Relaxed structures: In3GaSb4

In In3GaSb4, every Sb atom was replaced by P, As or Bi. Each began in the structure of In3GaSb4, and the atoms and the lattice relaxed within its symmetry.

In3GaP4 (P-43m), relaxed in PBE (VASP):
{"group": "P-43m", "cell": {"a": 5.844}, "sites": [["Ga", "1a", 0, 0, 0], ["In", "3c", 0, 0.5, 0.5], ["P", "4e", 0.2392, 0.2392, 0.7608]]}

In3GaAs4 (P-43m), relaxed in PBE (VASP):
{"group": "P-43m", "cell": {"a": 6.08}, "sites": [["As", "4e", 0.24, 0.24, 0.76], ["Ga", "1a", 0, 0, 0], ["In", "3c", 0, 0.5, 0.5]]}

In3GaBi4 (P-43m), relaxed in PBE (VASP):
{"group": "P-43m", "cell": {"a": 6.754}, "sites": [["Bi", "4e", 0.2417, 0.2417, 0.7583], ["Ga", "1a", 0, 0, 0], ["In", "3c", 0, 0.5, 0.5]]}

In3GaBi4 (P-43m), held on the lattice of In3GaSb4, relaxed in PBE (VASP):
{"group": "P-43m", "cell": {"a": 6.533}, "sites": [["Bi", "4e", 0.2411, 0.2411, 0.7589], ["Ga", "1a", 0, 0, 0], ["In", "3c", 0, 0.5, 0.5]]}
